Relaxed structures: SiC

One point defect at a time was put into SiC: C vacancy (site 1 of 3); C vacancy (site 2 of 3); Cu interstitial. The perfect cell has 48 atoms. Its lattice was held, and the atoms relaxed.

A neutral C vacancy (site 2 of 3) in SiC (P63mc), 48-atom cell, relaxed in PBE (VASP):
{"group": "P3m1", "cell": {"a": 6.19, "c": 15.185}, "sites": [["C", "1a", 0, 0, 0.0413], ["C", "1b", "1/3", "2/3", 0.3743], ["C", "1b", "1/3", "2/3", 0.8742], ["C", "1c", "2/3", "1/3", 0.208], ["C", "1c", "2/3", "1/3", 0.5422], ["C", "3d", 0.0001, 0.5, 0.041], ["C", "3d", 0.1664, 0.3327, 0.5421], ["C", "3d", 0.1665, 0.333, 0.2079], ["C", "3d", 0.3329, 0.1665, 0.8733], ["C", "3d", 0.3333, 0.1667, 0.3748], ["C", "3d", 0.5019, 0.0038, 0.7094], ["Si", "1a", 0, 0, 0.1663], ["Si", "1a", 0, 0, 0.8273], ["Si", "1b", "1/3", "2/3", 0.5001], ["Si", "1b", "1/3", "2/3", 0.9998], ["Si", "1c", "2/3", "1/3", 0.333], ["Si", "1c", "2/3", "1/3", 0.6667], ["Si", "3d", 0.0004, 0.5002, 0.1662], ["Si", "3d", 0.1666, 0.3332, 0.3328], ["Si", "3d", 0.1714, 0.3428, 0.6673], ["Si", "3d", 0.3326, 0.1663, 0.9991], ["Si", "3d", 0.3335, 0.1667, 0.5001], ["Si", "3d", 0.5003, 0.0007, 0.8337]]}

A neutral Cu interstitial in SiC (P63mc), 48-atom cell, spin-polarized, relaxed in PBE (VASP):
{"group": "P3m1", "cell": {"a": 6.19, "c": 15.185}, "sites": [["C", "1a", 0, 0, 0.2039], ["C", "1a", 0, 0, 0.5402], ["C", "1b", "1/3", "2/3", 0.0401], ["C", "1b", "1/3", "2/3", 0.7131], ["C", "1c", "2/3", "1/3", 0.3708], ["C", "1c", "2/3", "1/3", 0.8734], ["C", "3d", 0.1661, 0.3322, 0.3695], ["C", "3d", 0.1666, 0.3331, 0.8746], ["C", "3d", 0.3298, 0.1649, 0.7089], ["C", "3d", 0.3338, 0.1669, 0.0399], ["C", "3d", 0.5, 0.0001, 0.2051], ["C", "3d", 0.5058, 0.0116, 0.5374], ["Cu", "1b", "1/3", "2/3", 0.583], ["Si", "1a", 0, 0, 0.3267], ["Si", "1a", 0, 0, 0.6658], ["Si", "1b", "1/3", "2/3", 0.1644], ["Si", "1b", "1/3", "2/3", 0.8357], ["Si", "1c", "2/3", "1/3", 0.4948], ["Si", "1c", "2/3", "1/3", 0.999], ["Si", "3d", 0.1599, 0.3198, 0.4921], ["Si", "3d", 0.1666, 0.3332, 0.9997], ["Si", "3d", 0.3319, 0.1659, 0.8344], ["Si", "3d", 0.334, 0.167, 0.1639], ["Si", "3d", 0.5006, 0.0013, 0.3285], ["Si", "3d", 0.5074, 0.0147, 0.6704]]}
